Relaxed structures: HfTiTaPd

In HfTiTaPd, one Ti atom in 8 was replaced by Zr or W. All runs used one cell of 32 atoms, in which the atoms and the lattice relaxed.

HfTiTaPd (P4mm), relaxed in PBEsol:
{"group": "P4mm", "cell": {"a": 3.219, "c": 6.645}, "sites": [["Hf", "1a", 0, 0, 0.9987], ["Pd", "1b", 0.5, 0.5, 0.7437], ["Ta", "1b", 0.5, 0.5, 0.2676], ["Ti", "1a", 0, 0, 0.506]]}

HfTiTaPd (P4mm), relaxed in r2SCAN+D3(BJ)-ATM:
{"group": "P4mm", "cell": {"a": 3.22, "c": 6.742}, "sites": [["Hf", "1a", 0, 0, 0.9981], ["Pd", "1b", 0.5, 0.5, 0.7432], ["Ta", "1b", 0.5, 0.5, 0.2672], ["Ti", "1a", 0, 0, 0.5075]]}

Zr substituting for Ti in HfTiTaPd (P4mm), 1 in 8, relaxed in r2SCAN:
{"group": "I4mm", "cell": {"a": 9.17, "c": 13.567}, "sites": [["Hf", "2a", 0, 0, 0.5007], ["Hf", "2a", 0, 0, 0.9992], ["Hf", "4b", 0, 0.5, 0.0008], ["Hf", "8c", 0.2497, 0.2497, 0.0012], ["Pd", "8d", 0, 0.2497, 0.6282], ["Pd", "8d", 0, 0.2589, 0.1268], ["Ta", "8d", 0, 0.2497, 0.8666], ["Ta", "8d", 0, 0.254, 0.3681], ["Ti", "2a", 0, 0, 0.746], ["Ti", "4b", 0, 0.5, 0.2476], ["Ti", "8c", 0.2485, 0.2485, 0.7472], ["Zr", "2a", 0, 0, 0.2411]]}

Zr substituting for Ti in HfTiTaPd (P4mm), 1 in 8, relaxed in PBEsol:
{"group": "I4mm", "cell": {"a": 9.137, "c": 13.331}, "sites": [["Hf", "2a", 0, 0, 0.5006], ["Hf", "2a", 0, 0, 0.999], ["Hf", "4b", 0, 0.5, 0.0004], ["Hf", "8c", 0.2497, 0.2497, 0.0009], ["Pd", "8d", 0, 0.2501, 0.6281], ["Pd", "8d", 0, 0.2584, 0.1268], ["Ta", "8d", 0, 0.2497, 0.8663], ["Ta", "8d", 0, 0.2538, 0.3679], ["Ti", "2a", 0, 0, 0.7464], ["Ti", "4b", 0, 0.5, 0.2482], ["Ti", "8c", 0.2486, 0.2486, 0.7477], ["Zr", "2a", 0, 0, 0.2419]]}

Zr substituting for Ti in HfTiTaPd (P4mm), 1 in 8, relaxed in r2SCAN+D3(BJ)-ATM:
{"group": "I4mm", "cell": {"a": 9.14, "c": 13.536}, "sites": [["Hf", "2a", 0, 0, 0.5007], ["Hf", "2a", 0, 0, 0.9994], ["Hf", "4b", 0, 0.5, 0.0009], ["Hf", "8c", 0.2497, 0.2497, 0.0013], ["Pd", "8d", 0, 0.2496, 0.6283], ["Pd", "8d", 0, 0.2589, 0.1269], ["Ta", "8d", 0, 0.2498, 0.8666], ["Ta", "8d", 0, 0.2538, 0.3681], ["Ti", "2a", 0, 0, 0.7458], ["Ti", "4b", 0, 0.5, 0.2474], ["Ti", "8c", 0.2484, 0.2484, 0.747], ["Zr", "2a", 0, 0, 0.241]]}

W substituting for Ti in HfTiTaPd (P4mm), 1 in 8, relaxed in r2SCAN:
{"group": "I4mm", "cell": {"a": 9.193, "c": 13.344}, "sites": [["Hf", "2a", 0, 0, 0.0047], ["Hf", "2a", 0, 0, 0.4993], ["Hf", "4b", 0, 0.5, 0.4998], ["Hf", "8c", 0.2495, 0.2495, 0.0002], ["Pd", "8d", 0, 0.2496, 0.6272], ["Pd", "8d", 0, 0.2512, 0.128], ["Ta", "8d", 0, 0.2484, 0.3653], ["Ta", "8d", 0, 0.2488, 0.8664], ["Ti", "2a", 0, 0, 0.7464], ["Ti", "4b", 0, 0.5, 0.2455], ["Ti", "8c", 0.2481, 0.2481, 0.7468], ["W", "2a", 0, 0, 0.2592]]}

W substituting for Ti in HfTiTaPd (P4mm), 1 in 8, relaxed in PBEsol:
{"group": "I4mm", "cell": {"a": 9.145, "c": 13.164}, "sites": [["Hf", "2a", 0, 0, 0.0043], ["Hf", "2a", 0, 0, 0.4992], ["Hf", "4b", 0, 0.5, 0.4997], ["Hf", "8c", 0.2497, 0.2497, 0.0001], ["Pd", "8d", 0, 0.2496, 0.6273], ["Pd", "8d", 0, 0.251, 0.128], ["Ta", "8d", 0, 0.2488, 0.3652], ["Ta", "8d", 0, 0.2488, 0.8662], ["Ti", "2a", 0, 0, 0.747], ["Ti", "4b", 0, 0.5, 0.246], ["Ti", "8c", 0.2484, 0.2484, 0.7472], ["W", "2a", 0, 0, 0.258]]}

W substituting for Ti in HfTiTaPd (P4mm), 1 in 8, relaxed in r2SCAN+D3(BJ)-ATM:
{"group": "I4mm", "cell": {"a": 9.165, "c": 13.297}, "sites": [["Hf", "2a", 0, 0, 0.0047], ["Hf", "2a", 0, 0, 0.4993], ["Hf", "4b", 0, 0.5, 0.4998], ["Hf", "8c", 0.2496, 0.2496, 0.0002], ["Pd", "8d", 0, 0.2495, 0.6273], ["Pd", "8d", 0, 0.2512, 0.1281], ["Ta", "8d", 0, 0.2487, 0.3653], ["Ta", "8d", 0, 0.2488, 0.8664], ["Ti", "2a", 0, 0, 0.7463], ["Ti", "4b", 0, 0.5, 0.2454], ["Ti", "8c", 0.2481, 0.2481, 0.7467], ["W", "2a", 0, 0, 0.2589]]}
